TlMnHf2F11 (C2/m)

The starting structure is that of NaHf2VF11 (C2/m), with V replaced by Mn, and Na replaced by Tl.

Method
VASP relaxed the atoms and the lattice in PBE+U, with PBE PAW potentials (F, Mn_pv, Hf_pv, Tl_d), a 520 eV cutoff, Gaussian smearing of 0.05 eV, U = 3.9 eV on Mn d and 4×4×3 k-points along the computed cell's own vectors. r2SCAN was run once at that geometry, with no U, from the same starting spins. The spins are collinear and spin–orbit coupling is left out, so no moment has an orbital part. An atom's moment is the part within a sphere round it, so the atoms' moments needn't add up to the cell's. In a test, such moments on V to Ni lay typically 0.2 to 0.4 μB from measured ordered moments.

Computing times, on virtual CPUs of a shared Intel Xeon server
Method | k-points | Work | Runs | Total CPU time
PBE+U (VASP) | 4×4×3 | 1 cell of 15 atoms, relaxed | 2 | 21 min
r2SCAN (VASP) | 4×4×3 | 1 cell of 15 atoms, fixed geometry | 1 | 36 min
A total includes any relaxation, mostly from another method's geometry, and further runs for band edges, spin states, other properties or references, whose cells and meshes can differ.

A machine-learned potential finds that the relaxed structure, once disturbed, distorts and gains about 6 meV per atom or more. The PBE+U formation energy is against the pure elements, each relaxed by the same method but with no U on Mn. It includes the fitted corrections of Wang et al. (2021) that the Materials Project uses: −0.462 eV for each F and −1.668 eV for each Mn. In a test on known compounds, such values lay typically 0.05 eV per atom from measured enthalpies, and over 0.18 in one case of ten. It doesn't show whether the crystal is stable against other compounds.

Results
Net spin moment of the 15-atom cell: PBE+U gives 5.00 μB, r2SCAN gives 5.00 μB
Formation energy: PBE+U gives −3.660 eV/atom
Volume: PBE+U gives 16.63 Å³ per atom

In PBE+U the state given has parallel spins, and a gap at the computed k-points. Its spins started with sizes of 5 μB on Mn. The crystal was relaxed from a start with parallel spins. No other order was tried, so the true one is left open. The relaxation kept the symmetry of the atoms and their starting spins. Any distortions of under 0.02 Å were then averaged out.

Structure
The crystal is monoclinic (C2/m). Its 15-atom cell in extended XYZ format, in Å:
15
Lattice="4.8283 -3.6601 0.0904 4.8283 3.6601 0.0904 -3.4216 0 6.9945" pbc="T T T"
F 4.013 -1.995 2.376
F 2.222 -1.995 4.799
F 2.222 1.995 4.799
F 4.013 1.995 2.376
F 3.117 0 3.588
F 4.828 1.117 0.09
F 4.828 -1.117 0.09
F 0.141 0 4.617
F 6.094 0 2.559
F 2.464 0 0.939
F 3.771 0 6.237
Mn -1.711 0 3.497
Hf 4.192 0 1.816
Hf 2.043 0 5.359
Tl 0 0 0

Spin moments in μB, in the same order of atoms:
PBE+U: 0.01 0.01 0.01 0.01 0.00 0.00 0.00 0.01 0.01 0.00 0.00 4.70 0.01 0.01 0.00
r2SCAN: 0.02 0.02 0.02 0.02 0.00 0.00 0.00 0.02 0.02 0.00 0.00 4.66 0.01 0.01 0.00